Relaxed structures: Ca2IrZnO6

In Ca2IrZnO6, every Ir atom was replaced by Co or Rh. Each began in the structure of Ca2IrZnO6, and the atoms and the lattice relaxed within its symmetry.

Ca2IrZnO6 (C2/m), spin-polarized, unstable to distortion according to a learned potential, relaxed in PBEsol (VASP):
{"group": "C2/m", "cell": {"a": 9.428, "b": 5.457, "c": 5.508, "beta": 124.86}, "sites": [["Ca", "4i", 0.2491, 0, 0.7293], ["Ir", "2d", 0, 0.5, 0.5], ["O", "4i", 0.2377, 0.5, 0.8421], ["O", "8j", 0.0593, 0.2534, 0.3184], ["Zn", "2a", 0, 0, 0]]}

Ca2CoZnO6 (C2/m), spin-polarized, relaxed in PBEsol (VASP):
{"group": "C2/m", "cell": {"a": 9.149, "b": 5.244, "c": 5.427, "beta": 124.95}, "sites": [["Ca", "4i", 0.2475, 0, 0.739], ["Co", "2d", 0, 0.5, 0.5], ["O", "4i", 0.2352, 0.5, 0.8206], ["O", "8j", 0.0486, 0.2563, 0.3125], ["Zn", "2a", 0, 0, 0]]}

Ca2RhZnO6 (C2/m), spin-polarized, relaxed in PBEsol (VASP):
{"group": "C2/m", "cell": {"a": 9.357, "b": 5.417, "c": 5.495, "beta": 124.89}, "sites": [["Ca", "4i", 0.249, 0, 0.7311], ["O", "4i", 0.2382, 0.5, 0.8399], ["O", "8j", 0.058, 0.2531, 0.3173], ["Rh", "2d", 0, 0.5, 0.5], ["Zn", "2a", 0, 0, 0]]}

Ca2CoZnO6 (C2/m), held on the lattice of Ca2IrZnO6, spin-polarized, relaxed in r2SCAN (VASP):
{"group": "C2/m", "cell": {"a": 9.477, "b": 5.475, "c": 5.531, "beta": 124.98}, "sites": [["Ca", "4i", 0.2486, 0, 0.7308], ["Co", "2d", 0, 0.5, 0.5], ["O", "4i", 0.2233, 0.5, 0.8034], ["O", "8j", 0.0472, 0.2556, 0.3072], ["Zn", "2a", 0, 0, 0]]}

Ca2CoZnO6 (C2/m), held on the lattice of Ca2IrZnO6, spin-polarized, relaxed in PBEsol (VASP):
{"group": "C2/m", "cell": {"a": 9.428, "b": 5.457, "c": 5.508, "beta": 124.86}, "sites": [["Ca", "4i", 0.2485, 0, 0.7307], ["Co", "2d", 0, 0.5, 0.5], ["O", "4i", 0.2275, 0.5, 0.8136], ["O", "8j", 0.0502, 0.2577, 0.3132], ["Zn", "2a", 0, 0, 0]]}
